Tetragonal Ni15Al4Sn from first principles

The starting structure is Materials Project mp-1228460.

Method
VASP relaxed the atoms and the lattice in PBE, with PBE PAW potentials (Al, Ni_pv, Sn_d), a 520 eV cutoff, Gaussian smearing of 0.1 eV and 7×7×2 k-points along the computed cell's own vectors. The spins are collinear and spin–orbit coupling is left out, so no moment has an orbital part. An atom's moment is the part within a sphere round it, so the atoms' moments needn't add up to the cell's.

Computing times, on virtual CPUs of a shared Intel Xeon server
Method | k-points | Work | Runs | Total CPU time
PBE (VASP) | 7×7×2 | 1 cell of 20 atoms, relaxed | 2 | 1.7 h
A total includes any relaxation, mostly from another method's geometry, and further runs for band edges, spin states, other properties or references, whose cells and meshes can differ.

The PBE formation energy is against the pure elements, each relaxed by the same method, and has no fitted corrections. In a test on known compounds, such values lay typically 0.05 eV per atom from measured enthalpies, and over 0.18 in one case of ten. It doesn't show whether the crystal is stable against other compounds.

Structure
The crystal is tetragonal, P4/mmm (No. 123), with a = 3.603 Å, c = 17.860 Å. These and the sites are of the conventional cell, and the computed one has 20 atoms.

Element | Site | Position | Spin moment in PBE (μB)
Al | 2g | 0, 0, 0.2063 | −0.01
Al | 2g | 0, 0, 0.4021 | −0.01
Ni | 1c | 1/2, 1/2, 0 | 0.05
Ni | 2h | 1/2, 1/2, 0.2058 | 0.27
Ni | 2h | 1/2, 1/2, 0.4019 | 0.29
Ni | 4i | 0, 1/2, 0.1085 | 0.16
Ni | 4i | 0, 1/2, 0.3041 | 0.27
Ni | 2e | 0, 1/2, 1/2 | 0.28
Sn | 1a | 0, 0, 0 | −0.02

Results
Net spin moment of the 20-atom cell: PBE gives 3.08 μB
Formation energy: PBE gives −0.375 eV/atom
Volume: PBE gives 11.59 Å³ per atom

In PBE the state given has parallel spins, and no gap or one of under 0.1 eV. Its spins started with sizes of 1.5 μB on Ni. The crystal was relaxed from a start with parallel spins. No other order was tried, so the true one is left open. The relaxation kept the symmetry of the atoms and their starting spins. Any distortions of under 0.02 Å were then averaged out.